Tetragonal Ti2PdPtGeSi from first principles

This crystal was modelled from Ti2Pt2GeSi (P-4m2; itself made from TiPtGe by substitution) by making a 2 + 2 superlattice of Pt and Pd (001) planes.

How was it computed?
Structure relaxed by PBE in the program GPAW. Also run on that structure: the hybrid r2SCAN0 (VASP). Relaxed separately: the machine-learned potential PET-MAD-S 1.6+D3(BJ) and revTPSS (VASP).

Computing times, on virtual CPUs of a shared server
Method | k-points | One run
PBE (GPAW) | 7×7×2 | 7.8 min on 2 CPUs
revTPSS (VASP) | 7×7×2 | not given
r2SCAN0 (VASP) | 4×4×1 | not given
PET-MAD-S 1.6+D3(BJ) | n/a | under 1 s on 1 CPU
One run is the wall time to compute the 12-atom cell from scratch, at fixed geometry with those k-points, plus any analysis of its bands, orbitals and charges, which differs between methods.

Spin-orbit coupling is left out of the properties listed below, though the crystal holds Pt.

Where are the atoms?
The crystal is tetragonal (P-4m2). Its primitive cell in extended XYZ format, in Å:
12
Lattice="4.1928 0 0 0 4.1928 0 0 0 11.8682" pbc="T T T"
Si 0 0 2.977
Si 0 0 8.891
Ti 0 0 0
Ti 0 0 5.934
Ti 2.096 2.096 2.985
Ti 2.096 2.096 8.883
Ge 2.096 2.096 0
Ge 2.096 2.096 5.934
Pd 0 2.096 4.417
Pd 2.096 0 7.452
Pt 0 2.096 10.337
Pt 2.096 0 1.531

What is known of its stability?
At 0 K, PET-MAD-S 1.6+D3(BJ) finds no imaginary vibration in a supercell of 48 atoms.

What does the calculation predict?
Property | PBE | r2SCAN0 | PET-MAD-S 1.6+D3(BJ) | revTPSS
Band gap (eV) | 0.81 | 2.05 | n/a | 0.85
Formation energy (eV/atom) | −0.761 | n/a | −0.825 | −0.739
Volume per atom (Å³) | 17.39 | n/a | 16.79 | 16.88
Bulk modulus (GPa) | n/a | n/a | 159 | n/a
Harmonic-mean hole mass (m_e) | 0.80 | n/a | n/a | 0.80

In PBE the gap is nearly direct in this ordered cell; the valence edge is mainly Ti d; the conduction edge is mainly Ti d.